Relaxed structures: GeSi3O8

In GeSi3O8, every Ge atom was replaced by Zr, Sn or Hf. Each began in the structure of GeSi3O8, and the atoms and the lattice relaxed within its symmetry.

ZrSi3O8 (C2), relaxed in PBEsol (VASP):
{"group": "C2", "cell": {"a": 7.487, "b": 7.621, "c": 7.554, "beta": 90.03}, "sites": [["O", "4c", 0.0707, 0.3597, 0.2903], ["O", "4c", 0.1142, 0.9017, 0.8699], ["O", "4c", 0.1383, 0.6536, 0.1098], ["O", "4c", 0.1969, 0.084, 0.5862], ["Si", "2a", 0, 0.7756, 0], ["Si", "4c", 0.2229, 0.4996, 0.232], ["Zr", "2b", 0, 0.2272, 0.5]]}

HfSi3O8 (C2), held on the lattice of GeSi3O8, relaxed in PBEsol (VASP):
{"group": "C2", "cell": {"a": 7.115, "b": 7.11, "c": 7.011, "beta": 90.26}, "sites": [["Hf", "2b", 0, 0.1855, 0.5], ["O", "4c", 0.0357, 0.3244, 0.2655], ["O", "4c", 0.0637, 0.69, 0.1793], ["O", "4c", 0.1719, 0.9547, 0.9351], ["O", "4c", 0.2147, 0.029, 0.5622], ["Si", "2a", 0, 0.82, 0], ["Si", "4c", 0.1782, 0.4991, 0.2333]]}
